Relaxed structures: MgCN2

The amount of B in MgCN2 was varied, by putting it in place of one C atom in cells of 72, 32 and 16 atoms. In each cell the atoms and the lattice relaxed.

MgCN2 (P63/mmc), relaxed in WC (Quantum ESPRESSO):
{"group": "P6_3/mmc", "cell": {"a": 3.263, "c": 9.452}, "sites": [["C", "2c", "1/3", "2/3", 0.25], ["Mg", "2a", 0, 0, 0], ["N", "4f", "1/3", "2/3", 0.1196]]}

MgCN2 (P63/mmc), relaxed in PBEsol0 (our DFT code):
{"group": "P6_3/mmc", "cell": {"a": 3.241, "c": 9.375}, "sites": [["C", "2c", "1/3", "2/3", 0.25], ["Mg", "2a", 0, 0, 0], ["N", "4f", "1/3", "2/3", 0.1202]]}

B substituting for C in MgCN2 (P63/mmc), 5.56% B, relaxed in r2SCAN (our DFT code):
{"group": "P-6m2", "cell": {"a": 9.778, "c": 9.455}, "sites": [["B", "1a", 0, 0, 0], ["C", "1c", "1/3", "2/3", 0], ["C", "1e", "2/3", "1/3", 0], ["C", "3k", 0.1114, 0.5557, 0.5], ["C", "3k", 0.1131, 0.2263, 0.5], ["C", "3k", 0.4436, 0.2218, 0.5], ["C", "6l", 0.0004, 0.3349, 0], ["Mg", "6n", 0.218, 0.109, 0.2487], ["Mg", "6n", 0.2223, 0.4446, 0.2494], ["Mg", "6n", 0.5558, 0.1117, 0.2509], ["N", "2g", 0, 0, 0.1401], ["N", "2h", "1/3", "2/3", 0.1294], ["N", "2i", "2/3", "1/3", 0.1294], ["N", "6n", 0.1114, 0.5557, 0.3706], ["N", "6n", 0.1132, 0.2263, 0.3708], ["N", "6n", 0.4435, 0.2218, 0.3705], ["N", "12o", 0.0005, 0.3349, 0.1294]]}

B substituting for C in MgCN2 (P63/mmc), 5.56% B, relaxed in PBEsol (our DFT code):
{"group": "P-6m2", "cell": {"a": 9.767, "c": 9.47}, "sites": [["B", "1a", 0, 0, 0], ["C", "1c", "1/3", "2/3", 0], ["C", "1e", "2/3", "1/3", 0], ["C", "3k", 0.1114, 0.5557, 0.5], ["C", "3k", 0.1132, 0.2264, 0.5], ["C", "3k", 0.4435, 0.2217, 0.5], ["C", "6l", 0.0004, 0.3349, 0], ["Mg", "6n", 0.2181, 0.1091, 0.2486], ["Mg", "6n", 0.2223, 0.4445, 0.2493], ["Mg", "6n", 0.5558, 0.1117, 0.2509], ["N", "2g", 0, 0, 0.1406], ["N", "2h", "1/3", "2/3", 0.1298], ["N", "2i", "2/3", "1/3", 0.1299], ["N", "6n", 0.1114, 0.5557, 0.3702], ["N", "6n", 0.1132, 0.2264, 0.3703], ["N", "6n", 0.4435, 0.2217, 0.3701], ["N", "12o", 0.0005, 0.3349, 0.1298]]}

B substituting for C in MgCN2 (P63/mmc), 5.56% B, relaxed in N12 (VASP):
{"group": "P-6m2", "cell": {"a": 9.677, "c": 9.39}, "sites": [["B", "1d", "1/3", "2/3", 0.5], ["C", "1b", 0, 0, 0.5], ["C", "1f", "2/3", "1/3", 0.5], ["C", "3j", 0.1071, 0.5535, 0], ["C", "3j", 0.1115, 0.2231, 0], ["C", "3j", 0.4447, 0.2223, 0], ["C", "6m", 0.3338, 0.0015, 0.5], ["Mg", "6n", 0.2217, 0.1108, 0.249], ["Mg", "6n", 0.2244, 0.4487, 0.2514], ["Mg", "6n", 0.5556, 0.1112, 0.2507], ["N", "2g", 0, 0, 0.3709], ["N", "2h", "1/3", "2/3", 0.3601], ["N", "2i", "2/3", "1/3", 0.371], ["N", "6n", 0.107, 0.5535, 0.1289], ["N", "6n", 0.1115, 0.2231, 0.1291], ["N", "6n", 0.4447, 0.2223, 0.1291], ["N", "12o", 0.3339, 0.0016, 0.371]]}

B substituting for C in MgCN2 (P63/mmc), 12.5% B, spin-polarized, relaxed in r2SCAN (our DFT code):
{"group": "P-6m2", "cell": {"a": 6.507, "c": 9.502}, "sites": [["B", "1a", 0, 0, 0], ["C", "1f", "2/3", "1/3", 0.5], ["C", "3j", 0.0006, 0.5003, 0], ["C", "3k", 0.1691, 0.3381, 0.5], ["Mg", "2h", "1/3", "2/3", 0.2495], ["Mg", "6n", 0.3296, 0.1648, 0.2512], ["N", "2g", 0, 0, 0.1393], ["N", "2i", "2/3", "1/3", 0.3711], ["N", "6n", 0.0007, 0.5004, 0.1287], ["N", "6n", 0.169, 0.338, 0.3714]]}

B substituting for C in MgCN2 (P63/mmc), 12.5% B, spin-polarized, relaxed in PBEsol (our DFT code) (doubtful):
{"group": "P-6m2", "cell": {"a": 6.498, "c": 9.516}, "sites": [["B", "1a", 0, 0, 0], ["C", "1f", "2/3", "1/3", 0.5], ["C", "3j", 0.0008, 0.5004, 0], ["C", "3k", 0.1693, 0.3387, 0.5], ["Mg", "2h", "1/3", "2/3", 0.2489], ["Mg", "6n", 0.3289, 0.1644, 0.2501], ["N", "2g", 0, 0, 0.14], ["N", "2i", "2/3", "1/3", 0.3706], ["N", "6n", 0.0009, 0.5005, 0.1292], ["N", "6n", 0.1693, 0.3385, 0.3709]]}

B substituting for C in MgCN2 (P63/mmc), 12.5% B, spin-polarized, relaxed in N12 (VASP):
{"group": "P-6m2", "cell": {"a": 6.439, "c": 9.438}, "sites": [["B", "1a", 0, 0, 0], ["C", "1f", "2/3", "1/3", 0.5], ["C", "3j", 0.0007, 0.5004, 0], ["C", "3k", 0.1691, 0.3383, 0.5], ["Mg", "2h", "1/3", "2/3", 0.2495], ["Mg", "6n", 0.3291, 0.1646, 0.251], ["N", "2g", 0, 0, 0.1392], ["N", "2i", "2/3", "1/3", 0.3714], ["N", "6n", 0.0009, 0.5005, 0.1284], ["N", "6n", 0.1691, 0.3382, 0.3717]]}

B substituting for C in MgCN2 (P63/mmc), 12.5% B, spin-polarized, relaxed in HSE06 (our DFT code):
{"group": "P-6m2", "cell": {"a": 6.529, "c": 9.482}, "sites": [["B", "1a", 0, 0, 0], ["C", "1f", "2/3", "1/3", 0.5], ["C", "3j", 0.0006, 0.5003, 0], ["C", "3k", 0.169, 0.338, 0.5], ["Mg", "2h", "1/3", "2/3", 0.2498], ["Mg", "6n", 0.33, 0.165, 0.2518], ["N", "2g", 0, 0, 0.1393], ["N", "2i", "2/3", "1/3", 0.3713], ["N", "6n", 0.0008, 0.5004, 0.1286], ["N", "6n", 0.1689, 0.3378, 0.3715]]}

B substituting for C in MgCN2 (P63/mmc), 12.5% B, spin-polarized, relaxed in PBEsol0 (our DFT code):
{"group": "P-6m2", "cell": {"a": 6.462, "c": 9.46}, "sites": [["B", "1a", 0, 0, 0], ["C", "1f", "2/3", "1/3", 0.5], ["C", "3j", 0.0004, 0.5002, 0], ["C", "3k", 0.169, 0.338, 0.5], ["Mg", "2h", "1/3", "2/3", 0.2497], ["Mg", "6n", 0.3305, 0.1653, 0.2522], ["N", "2g", 0, 0, 0.1395], ["N", "2i", "2/3", "1/3", 0.3712], ["N", "6n", 0.0006, 0.5003, 0.1287], ["N", "6n", 0.1689, 0.3378, 0.3714]]}

B substituting for C in MgCN2 (P63/mmc), 25% B, spin-polarized, relaxed in r2SCAN (our DFT code):
16
Lattice="3.2436 0 0 -1.6218 2.809 0 0 0 19.161" pbc="T T T"
N 0 1.873 1.069
B 0 1.873 2.395
N 0 1.873 3.721
Mg 0 0 4.847
N 1.622 0.936 6.033
C 1.622 0.936 7.252
N 1.622 0.936 8.479
Mg 0 0 9.607
N 0 1.873 10.753
C 0 1.873 11.976
N 0 1.873 13.198
Mg 0 0 14.344
N 1.622 0.936 15.473
C 1.622 0.936 16.699
N 1.622 0.936 17.918
Mg 0 0 19.105

B substituting for C in MgCN2 (P63/mmc), 25% B, spin-polarized, relaxed in PBEsol (our DFT code):
16
Lattice="3.2342 0 0 -1.6171 2.8009 0 0 0 19.2031" pbc="T T T"
N 0 1.867 1.067
B 0 1.867 2.4
N 0 1.867 3.734
Mg 0 0 4.837
N 1.617 0.934 6.042
C 1.617 0.934 7.266
N 1.617 0.934 8.5
Mg 0 0 9.627
N 0 1.867 10.773
C 0 1.867 12.002
N 0 1.867 13.231
Mg 0 0 14.377
N 1.617 0.934 15.504
C 1.617 0.934 16.738
N 1.617 0.934 17.962
Mg 0 0 19.167

B substituting for C in MgCN2 (P63/mmc), 25% B, spin-polarized, relaxed in WC (Quantum ESPRESSO):
16
Lattice="3.2368 0 0 -1.6184 2.8032 0 0 0 19.2325" pbc="T T T"
N 0 1.869 1.071
B 0 1.869 2.404
N 0 1.869 3.737
Mg 0 0 4.842
N 1.618 0.934 6.049
C 1.618 0.934 7.276
N 1.618 0.934 8.512
Mg 0 0 9.641
N 0 1.869 10.789
C 0 1.869 12.02
N 0 1.869 13.252
Mg 0 0 14.4
N 1.618 0.934 15.528
C 1.618 0.934 16.765
N 1.618 0.934 17.992
Mg 0 0 19.199

B substituting for C in MgCN2 (P63/mmc), 25% B, spin-polarized, relaxed in N12 (VASP):
16
Lattice="3.2083 0 0 -1.6042 2.7785 0 0 0 19.0349" pbc="T T T"
N 0 1.852 1.063
B 0 1.852 2.379
N 0 1.852 3.695
Mg 0 0 4.815
N 1.604 0.926 6.009
C 1.604 0.926 7.217
N 1.604 0.926 8.432
Mg 0 0 9.55
N 0 1.852 10.686
C 0 1.852 11.897
N 0 1.852 13.107
Mg 0 0 14.243
N 1.604 0.926 15.362
C 1.604 0.926 16.576
N 1.604 0.926 17.784
Mg 0 0 18.979
